Relaxed structures: Al3PAsSb

In Al3PAsSb, every P atom was replaced by N or Bi. Each began in the structure of Al3PAsSb, and the atoms and the lattice relaxed within its symmetry.

Al3PAsSb (P3m1), relaxed in BLYP (Quantum ESPRESSO):
{"group": "P3m1", "cell": {"a": 4.169, "c": 10.234}, "sites": [["Al", "1a", 0, 0, 0.0065], ["Al", "1b", "1/3", "2/3", 0.314], ["Al", "1c", "2/3", "1/3", 0.6812], ["As", "1c", "2/3", "1/3", 0.9265], ["P", "1a", 0, 0, 0.2427], ["Sb", "1b", "1/3", "2/3", 0.579]]}

Al3NAsSb (P3m1), unstable to distortion according to a learned potential, relaxed in r2SCAN (VASP):
{"group": "P3m1", "cell": {"a": 3.816, "c": 9.64}, "sites": [["Al", "1a", 0, 0, 0.0413], ["Al", "1b", "1/3", "2/3", 0.2828], ["Al", "1c", "2/3", "1/3", 0.6904], ["As", "1c", "2/3", "1/3", 0.9411], ["N", "1a", 0, 0, 0.2359], ["Sb", "1b", "1/3", "2/3", 0.5585]]}

Al3NAsSb (P3m1), unstable to distortion according to a learned potential, relaxed in PBEsol (VASP):
{"group": "P3m1", "cell": {"a": 3.742, "c": 9.812}, "sites": [["Al", "1a", 0, 0, 0.0457], ["Al", "1b", "1/3", "2/3", 0.2764], ["Al", "1c", "2/3", "1/3", 0.6961], ["As", "1c", "2/3", "1/3", 0.9413], ["N", "1a", 0, 0, 0.2381], ["Sb", "1b", "1/3", "2/3", 0.5524]]}

Al3NAsSb (P3m1), unstable to distortion according to a learned potential, relaxed in LDA (CP2K):
{"group": "P3m1", "cell": {"a": 3.755, "c": 9.593}, "sites": [["Al", "1a", 0, 0, 0.0429], ["Al", "1b", "1/3", "2/3", 0.2802], ["Al", "1c", "2/3", "1/3", 0.6915], ["As", "1c", "2/3", "1/3", 0.9413], ["N", "1a", 0, 0, 0.2374], ["Sb", "1b", "1/3", "2/3", 0.5567]]}

Al3BiAsSb (P3m1), relaxed in PBEsol (VASP):
{"group": "P3m1", "cell": {"a": 4.286, "c": 10.532}, "sites": [["Al", "1a", 0, 0, 0.9816], ["Al", "1b", "1/3", "2/3", 0.339], ["Al", "1c", "2/3", "1/3", 0.6808], ["As", "1c", "2/3", "1/3", 0.9155], ["Bi", "1a", 0, 0, 0.2413], ["Sb", "1b", "1/3", "2/3", 0.5918]]}

Al3BiAsSb (P3m1), relaxed in BLYP (Quantum ESPRESSO):
{"group": "P3m1", "cell": {"a": 4.402, "c": 10.799}, "sites": [["Al", "1a", 0, 0, 0.9826], ["Al", "1b", "1/3", "2/3", 0.3395], ["Al", "1c", "2/3", "1/3", 0.6793], ["As", "1c", "2/3", "1/3", 0.9133], ["Bi", "1a", 0, 0, 0.2432], ["Sb", "1b", "1/3", "2/3", 0.5921]]}

Al3BiAsSb (P3m1), relaxed in LDA (CP2K):
{"group": "P3m1", "cell": {"a": 4.243, "c": 10.411}, "sites": [["Al", "1a", 0, 0, 0.9827], ["Al", "1b", "1/3", "2/3", 0.3385], ["Al", "1c", "2/3", "1/3", 0.6798], ["As", "1c", "2/3", "1/3", 0.9152], ["Bi", "1a", 0, 0, 0.2423], ["Sb", "1b", "1/3", "2/3", 0.5915]]}
